Relaxed structures: Hg2SSe

Biaxial strain was applied to Hg2SSe in the (001) plane. Positive strain is tensile. Indices refer to the conventional cell of the ordered crystal (Cm). On the hexagonal axes of the simpler crystal in which S and Se aren't told apart, (001) is of the type {10-11}. The atoms and the rest of the lattice relaxed, so that the only stress is the imposed one.

Hg2SSe (Cm), relaxed in optB88-vdW (VASP):
{"group": "Cm", "cell": {"a": 16.035, "b": 4.324, "c": 7.493, "beta": 117.79}, "sites": [["Hg", "2a", 0.0095, 0.5, 0.8538], ["Hg", "2a", 0.2478, 0, 0.917], ["Hg", "2a", 0.2535, 0.5, 0.4195], ["Hg", "2a", 0.4914, 0.5, 0.3122], ["S", "2a", 0.1926, 0.5, 0.0287], ["S", "2a", 0.4338, 0, 0.0962], ["Se", "2a", 0.183, 0, 0.5151], ["Se", "2a", 0.4424, 0.5, 0.6114]]}

Hg2SSe (Cm), relaxed in r2SCAN+rVV10 (VASP):
{"group": "Cm", "cell": {"a": 15.792, "b": 4.264, "c": 7.385, "beta": 117.86}, "sites": [["Hg", "2a", 0.0095, 0, 0.3293], ["Hg", "2a", 0.2456, 0, 0.9128], ["Hg", "2a", 0.2534, 0.5, 0.4222], ["Hg", "2a", 0.4901, 0, 0.8356], ["S", "2a", 0.0667, 0.5, 0.2287], ["S", "2a", 0.3069, 0, 0.6435], ["Se", "2a", 0.0567, 0, 0.7255], ["Se", "2a", 0.3173, 0.5, 0.1484]]}

Hg2SSe (Cm), -1.2% biaxial strain in the (001) plane, relaxed in PBEsol (GPAW):
{"group": "Cm", "cell": {"a": 15.537, "b": 4.204, "c": 7.437, "beta": 117.13}, "sites": [["Hg", "2a", 0.0062, 0.5, 0.8487], ["Hg", "2a", 0.249, 0, 0.9195], ["Hg", "2a", 0.2512, 0.5, 0.4114], ["Hg", "2a", 0.4937, 0.5, 0.3146], ["S", "2a", 0.1914, 0.5, 0.03], ["S", "2a", 0.4353, 0, 0.0983], ["Se", "2a", 0.1853, 0, 0.5234], ["Se", "2a", 0.4419, 0.5, 0.608]]}

Hg2SSe (Cm), -1.2% biaxial strain in the (001) plane, relaxed in LDA (CP2K):
{"group": "Cm", "cell": {"a": 15.385, "b": 4.158, "c": 7.351, "beta": 117.04}, "sites": [["Hg", "2a", 0.0066, 0, 0.6852], ["Hg", "2a", 0.2488, 0, 0.5884], ["Hg", "2a", 0.2506, 0.5, 0.0807], ["Hg", "2a", 0.493, 0, 0.1509], ["S", "2a", 0.0647, 0.5, 0.902], ["S", "2a", 0.3084, 0, 0.97], ["Se", "2a", 0.0585, 0, 0.3916], ["Se", "2a", 0.3154, 0.5, 0.4772]]}

Hg2SSe (Cm), +1.2% biaxial strain in the (001) plane, relaxed in PBEsol (GPAW):
{"group": "Cm", "cell": {"a": 15.616, "b": 4.307, "c": 7.317, "beta": 116.61}, "sites": [["Hg", "2a", 0.0065, 0, 0.3299], ["Hg", "2a", 0.2485, 0, 0.9121], ["Hg", "2a", 0.2507, 0.5, 0.4235], ["Hg", "2a", 0.493, 0, 0.8385], ["S", "2a", 0.0649, 0.5, 0.2309], ["S", "2a", 0.3088, 0, 0.6387], ["Se", "2a", 0.0585, 0, 0.7289], ["Se", "2a", 0.3151, 0.5, 0.1436]]}

Hg2SSe (Cm), +1.2% biaxial strain in the (001) plane, relaxed in LDA (CP2K):
{"group": "Cm", "cell": {"a": 15.462, "b": 4.259, "c": 7.23, "beta": 116.54}, "sites": [["Hg", "2a", 0.0068, 0, 0.3308], ["Hg", "2a", 0.2486, 0, 0.9125], ["Hg", "2a", 0.2502, 0.5, 0.4223], ["Hg", "2a", 0.4922, 0, 0.8374], ["S", "2a", 0.0649, 0.5, 0.2307], ["S", "2a", 0.3086, 0, 0.6381], ["Se", "2a", 0.0589, 0, 0.73], ["Se", "2a", 0.3158, 0.5, 0.1441]]}

Hg2SSe (Cm), +2.4% biaxial strain in the (001) plane, relaxed in PBEsol (GPAW):
{"group": "Cm", "cell": {"a": 15.481, "b": 4.358, "c": 7.259, "beta": 115.16}, "sites": [["Hg", "2a", 0.0065, 0, 0.3322], ["Hg", "2a", 0.2485, 0, 0.9128], ["Hg", "2a", 0.2504, 0.5, 0.4235], ["Hg", "2a", 0.4925, 0, 0.8402], ["S", "2a", 0.0648, 0.5, 0.233], ["S", "2a", 0.3091, 0, 0.6338], ["Se", "2a", 0.0587, 0, 0.732], ["Se", "2a", 0.3155, 0.5, 0.1383]]}

Hg2SSe (Cm), +2.4% biaxial strain in the (001) plane, relaxed in optB88-vdW (VASP):
{"group": "Cm", "cell": {"a": 15.761, "b": 4.428, "c": 7.365, "beta": 114.93}, "sites": [["Hg", "2a", 0.0089, 0, 0.3352], ["Hg", "2a", 0.2465, 0, 0.9138], ["Hg", "2a", 0.2516, 0.5, 0.4205], ["Hg", "2a", 0.4895, 0, 0.8393], ["S", "2a", 0.066, 0.5, 0.2331], ["S", "2a", 0.3079, 0, 0.6329], ["Se", "2a", 0.0581, 0, 0.7338], ["Se", "2a", 0.3176, 0.5, 0.1373]]}

Hg2SSe (Cm), +2.4% biaxial strain in the (001) plane, relaxed in r2SCAN+rVV10 (VASP):
{"group": "Cm", "cell": {"a": 15.496, "b": 4.366, "c": 7.253, "beta": 114.84}, "sites": [["Hg", "2a", 0.0104, 0, 0.3352], ["Hg", "2a", 0.245, 0, 0.9154], ["Hg", "2a", 0.2534, 0.5, 0.4216], ["Hg", "2a", 0.4882, 0, 0.8398], ["S", "2a", 0.0668, 0.5, 0.2326], ["S", "2a", 0.3069, 0, 0.6325], ["Se", "2a", 0.0569, 0, 0.7328], ["Se", "2a", 0.3184, 0.5, 0.136]]}

Hg2SSe (Cm), +2.4% biaxial strain in the (001) plane, relaxed in LDA (CP2K):
{"group": "Cm", "cell": {"a": 15.325, "b": 4.31, "c": 7.172, "beta": 115.08}, "sites": [["Hg", "2a", 0.0067, 0, 0.3332], ["Hg", "2a", 0.2487, 0, 0.9132], ["Hg", "2a", 0.2499, 0.5, 0.4224], ["Hg", "2a", 0.4919, 0, 0.8394], ["S", "2a", 0.0648, 0.5, 0.2329], ["S", "2a", 0.309, 0, 0.6331], ["Se", "2a", 0.0591, 0, 0.7332], ["Se", "2a", 0.316, 0.5, 0.1387]]}

Hg2SSe (Cm), +2.4% biaxial strain in the (001) plane, other dimensions held, relaxed in PBEsol (GPAW):
{"group": "Cm", "cell": {"a": 15.865, "b": 4.358, "c": 7.417, "beta": 116.83}, "sites": [["Hg", "2a", 0.0053, 0, 0.3299], ["Hg", "2a", 0.2496, 0, 0.9113], ["Hg", "2a", 0.2497, 0.5, 0.4226], ["Hg", "2a", 0.4941, 0, 0.8381], ["S", "2a", 0.0641, 0.5, 0.2309], ["S", "2a", 0.3095, 0, 0.6396], ["Se", "2a", 0.0594, 0, 0.7295], ["Se", "2a", 0.3143, 0.5, 0.1441]]}

Hg2SSe (Cm), +2.4% biaxial strain in the (001) plane, other dimensions held, relaxed in LDA (CP2K):
{"group": "Cm", "cell": {"a": 15.714, "b": 4.31, "c": 7.328, "beta": 116.77}, "sites": [["Hg", "2a", 0.0055, 0, 0.3303], ["Hg", "2a", 0.2492, 0.5, 0.4219], ["Hg", "2a", 0.2496, 0, 0.9116], ["Hg", "2a", 0.4935, 0, 0.8372], ["S", "2a", 0.0641, 0.5, 0.2308], ["S", "2a", 0.3094, 0, 0.6392], ["Se", "2a", 0.0598, 0, 0.7303], ["Se", "2a", 0.3148, 0.5, 0.1447]]}
